Relaxed structures: Si3Ge2Sn

In Si3Ge2Sn, one Si atom in 12 (next to 1 Ge and 3 Si) was replaced by Ga or In. All runs used one cell of 24 atoms, in which the atoms and the lattice relaxed.

Ga substituting for Si (next to 1 Ge and 3 Si) in Si3Ge2Sn (P3m1), 1 in 12, relaxed in PBEsol (GPAW):
{"group": "P3m1", "cell": {"a": 8.06, "c": 9.946}, "sites": [["Ga", "1a", 0, 0, 0.8325], ["Ge", "1a", 0, 0, 0.0785], ["Ge", "1c", "2/3", "1/3", 0.1575], ["Ge", "3d", 0.002, 0.501, 0.0777], ["Ge", "3d", 0.1658, 0.3316, 0.1645], ["Si", "1b", "1/3", "2/3", 0.7682], ["Si", "1c", "2/3", "1/3", 0.3965], ["Si", "3d", 0.167, 0.3341, 0.4047], ["Si", "3d", 0.3367, 0.1683, 0.7661], ["Si", "3d", 0.5015, 0.0031, 0.8341], ["Sn", "1b", "1/3", "2/3", 0.5081], ["Sn", "3d", 0.3372, 0.1686, 0.5058]]}

In substituting for Si (next to 1 Ge and 3 Si) in Si3Ge2Sn (P3m1), 1 in 12, relaxed in PBEsol (GPAW):
{"group": "P3m1", "cell": {"a": 8.112, "c": 9.979}, "sites": [["Ge", "1a", 0, 0, 0.0902], ["Ge", "1c", "2/3", "1/3", 0.155], ["Ge", "3d", 0.0019, 0.5009, 0.0778], ["Ge", "3d", 0.1671, 0.3341, 0.167], ["In", "1a", 0, 0, 0.8318], ["Si", "1b", "1/3", "2/3", 0.7685], ["Si", "1c", "2/3", "1/3", 0.3927], ["Si", "3d", 0.1681, 0.3361, 0.4071], ["Si", "3d", 0.3491, 0.1746, 0.7617], ["Si", "3d", 0.5014, 0.0029, 0.8343], ["Sn", "1b", "1/3", "2/3", 0.5101], ["Sn", "3d", 0.3393, 0.1697, 0.5027]]}
